Relaxed structures: BeS

In BeS, every S atom was replaced by Se or Te. Each began in the structure of BeS, and the atoms and the lattice relaxed within its symmetry.

BeS (P-3m1), relaxed in SCAN+rVV10 (VASP):
{"group": "P-3m1", "cell": {"a": 3.463, "c": 6.065}, "sites": [["Be", "2d", "1/3", "2/3", 0.6341], ["S", "2d", "1/3", "2/3", 0.2708]]}

BeSe (P-3m1), relaxed in SCAN+rVV10 (VASP):
{"group": "P-3m1", "cell": {"a": 3.642, "c": 6.432}, "sites": [["Be", "2d", "1/3", "2/3", 0.6238], ["Se", "2d", "1/3", "2/3", 0.2642]]}

BeTe (P-3m1), relaxed in SCAN+rVV10 (VASP):
{"group": "P-3m1", "cell": {"a": 3.947, "c": 7.006}, "sites": [["Be", "2d", "1/3", "2/3", 0.3835], ["Te", "2d", "1/3", "2/3", 0.7441]]}

BeSe (P-3m1), held on the lattice of BeS, relaxed in r2SCAN+D3(BJ) (VASP):
{"group": "P-3m1", "cell": {"a": 3.458, "c": 6.018}, "sites": [["Be", "2d", "1/3", "2/3", 0.3772], ["Se", "2d", "1/3", "2/3", 0.7553]]}

BeSe (P-3m1), held on the lattice of BeS, relaxed in r2SCAN+rVV10 (VASP):
{"group": "P-3m1", "cell": {"a": 3.47, "c": 6.068}, "sites": [["Be", "2d", "1/3", "2/3", 0.3773], ["Se", "2d", "1/3", "2/3", 0.7541]]}

BeSe (P-3m1), held on the lattice of BeS, relaxed in SCAN+rVV10 (VASP):
{"group": "P-3m1", "cell": {"a": 3.463, "c": 6.069}, "sites": [["Be", "2d", "1/3", "2/3", 0.3773], ["Se", "2d", "1/3", "2/3", 0.7534]]}
